Relaxed structures: Cd5HgSSe5

One point defect at a time was put into Cd5HgSSe5: Se vacancy (site 3 of 3); Cd interstitial; H interstitial. The perfect cell has 24 atoms. Its lattice was held, and the atoms relaxed.

Cd5HgSSe5 (R3), relaxed in r2SCAN:
{"group": "R3", "cell": {"a": 7.471, "c": 21.121}, "sites": [["Cd", "3a", 0, 0, 0.4965], ["Cd", "3a", 0, 0, 0.8357], ["Cd", "9b", 0.0044, 0.6797, 0.3347], ["Hg", "3a", 0, 0, 0.1633], ["S", "3a", 0, 0, 0.3752], ["Se", "3a", 0, 0, 0.0376], ["Se", "3a", 0, 0, 0.7097], ["Se", "9b", 0.0035, 0.6682, 0.2087]]}

A neutral Se vacancy (site 3 of 3) in Cd5HgSSe5 (R3), 24-atom cell, relaxed in r2SCAN:
23
Lattice="-3.7357 6.4704 0 3.7357 6.4704 0 -3.7357 2.1568 -14.0807" pbc="T T T"
Cd -2.447 4.5 -13.943
Cd -6.086 6.339 -13.943
Cd -2.674 8.571 -13.943
S -3.736 6.47 -13.004
Se -3.736 10.784 -12.976
Hg 0 8.627 -11.989
Cd -3.736 6.47 -10.247
Cd -3.736 10.784 -10.145
Se -2.604 4.134 -9.768
Se -2.278 8.618 -9.768
Se -2.589 13.129 -9.768
Cd -2.587 4.201 -7.122
Cd 1.196 6.61 -7.122
Cd -2.345 8.6 -7.122
Se 0 4.314 -6.246
Se -3.736 6.47 -6.18
S 0 8.627 -6.03
Hg 0 4.314 -3.617
Cd -3.736 6.47 -3.541
Cd 0 8.627 -3.474
Se -2.495 4.338 -2.496
Se 1.269 6.462 -2.496
Se -2.51 8.611 -2.496

A neutral Se vacancy (site 3 of 3) in Cd5HgSSe5 (R3), 24-atom cell, relaxed in PBEsol:
23
Lattice="-3.7029 6.4136 0 3.7029 6.4136 0 -3.7029 2.1379 -13.9625" pbc="T T T"
Cd -2.481 4.373 -13.782
Cd -6.081 6.376 -13.782
Cd -2.547 8.492 -13.782
S -3.703 6.414 -12.908
Se -3.703 10.689 -12.891
Hg 0 8.551 -11.782
Cd -3.703 6.414 -10.228
Cd -3.703 10.689 -10.131
Se -2.591 4.081 -9.716
Se -2.239 8.543 -9.716
Se -2.576 13.03 -9.716
Cd -2.555 4.155 -7.067
Cd 1.173 6.549 -7.067
Cd -2.32 8.537 -7.067
Se 0 4.276 -6.187
Se -3.703 6.414 -6.164
S 0 8.551 -5.979
Hg 0 4.276 -3.546
Cd -3.703 6.414 -3.533
Cd 0 8.551 -3.423
Se -2.478 4.31 -2.466
Se 1.269 6.405 -2.466
Se -2.494 8.526 -2.466

A neutral Cd interstitial in Cd5HgSSe5 (R3), 24-atom cell, relaxed in r2SCAN:
25
Lattice="-3.7357 6.4704 0 3.7357 6.4704 0 -3.7357 2.1568 -14.0807" pbc="T T T"
Cd -2.528 4.299 -14.076
Cd -6.165 6.579 -14.072
Cd -2.764 8.586 -14.066
Se -0.266 8.645 -13.274
S -3.731 6.332 -13.226
Se -3.726 10.959 -13.187
Hg -5.075 8.633 -11.855
Cd -3.812 6.396 -10.555
Cd -0.192 8.607 -10.532
Cd -3.809 10.822 -10.411
Se -2.635 4.304 -9.561
Se -2.582 8.587 -9.535
Se -2.596 12.943 -9.549
Cd -2.669 4.277 -6.913
Cd 1.11 6.535 -6.907
Cd -2.483 8.592 -6.893
Se -0.11 4.293 -6.192
Se -3.852 6.48 -6.07
S -0.079 8.631 -6.082
Hg -0.097 4.301 -3.555
Cd -0.086 8.639 -3.538
Cd -3.853 6.472 -3.428
Se -2.583 4.315 -2.622
Se 1.107 6.479 -2.621
Se -2.558 8.619 -2.632

A neutral Cd interstitial in Cd5HgSSe5 (R3), 24-atom cell, relaxed in PBEsol:
25
Lattice="-3.7029 6.4136 0 3.7029 6.4136 0 -3.7029 2.1379 -13.9625" pbc="T T T"
Cd -2.5 4.254 -13.951
Cd -6.102 6.53 -13.947
Cd -2.754 8.509 -13.94
Se -0.266 8.567 -13.161
S -3.696 6.273 -13.103
Se -3.691 10.865 -13.067
Hg -5.035 8.562 -11.768
Cd -3.777 6.334 -10.472
Cd -0.2 8.532 -10.45
Cd -3.776 10.733 -10.326
Se -2.609 4.257 -9.485
Se -2.573 8.51 -9.462
Se -2.569 12.841 -9.478
Cd -2.647 4.238 -6.857
Cd 1.102 6.482 -6.854
Cd -2.458 8.515 -6.839
Se -0.107 4.256 -6.147
Se -3.817 6.424 -6.017
S -0.078 8.555 -6.03
Hg -0.096 4.268 -3.53
Cd -0.086 8.558 -3.507
Cd -3.815 6.415 -3.394
Se -2.557 4.274 -2.595
Se 1.099 6.42 -2.592
Se -2.537 8.548 -2.605

A neutral H interstitial in Cd5HgSSe5 (R3), 24-atom cell, spin-polarized, relaxed in r2SCAN:
25
Lattice="-3.7357 6.4704 0 3.7357 6.4704 0 -3.7357 2.1568 -14.0807" pbc="T T T"
Cd -2.511 4.4 -14.054
Cd -6.159 6.464 -14.045
Se -0.015 8.64 -13.353
S -3.738 6.487 -13.228
Se -3.737 10.793 -13.186
Cd -3.57 6.439 -10.711
Hg 0.1 8.462 -10.634
Cd -3.783 10.613 -10.569
Se -2.47 4.285 -9.655
Se -2.467 8.536 -9.642
Se -2.186 12.471 -9.412
H -1.476 11.286 -8.83
Cd -2.56 4.333 -7.014
Cd -2.483 8.62 -7.002
Cd 1.179 6.624 -6.771
Se -0.035 4.337 -6.2
S -0.057 8.715 -6.163
Se -3.75 6.501 -6.055
Cd -0.021 8.66 -3.605
Hg -0.026 4.303 -3.55
Cd -3.739 6.482 -3.391
Se 1.195 6.506 -2.664
Se -2.509 4.29 -2.613
Se -2.468 8.656 -2.621
Cd 1.177 6.432 -0.014

A neutral H interstitial in Cd5HgSSe5 (R3), 24-atom cell, spin-polarized, relaxed in PBEsol:
25
Lattice="-3.7029 6.4136 0 3.7029 6.4136 0 -3.7029 2.1379 -13.9625" pbc="T T T"
Cd -2.485 4.346 -13.929
Cd -6.095 6.392 -13.928
Se -0.001 8.545 -13.203
S -3.696 6.42 -13.117
Se -3.7 10.685 -13.072
Cd -3.549 6.428 -10.621
Hg 0.092 8.396 -10.523
Cd -3.788 10.55 -10.472
Se -2.497 4.261 -9.568
Se -2.437 8.504 -9.557
Se -2.191 12.399 -9.364
H -1.447 11.169 -8.837
Cd -2.546 4.288 -6.944
Cd -2.452 8.549 -6.935
Cd 1.172 6.561 -6.742
Se -0.036 4.3 -6.15
S -0.052 8.629 -6.103
Se -3.718 6.446 -6.01
Cd -0.014 8.569 -3.568
Hg -0.017 4.262 -3.52
Cd -3.701 6.417 -3.37
Se -2.481 4.245 -2.59
Se 1.194 6.438 -2.629
Se -2.444 8.57 -2.593
Cd 1.183 6.363 -0.002
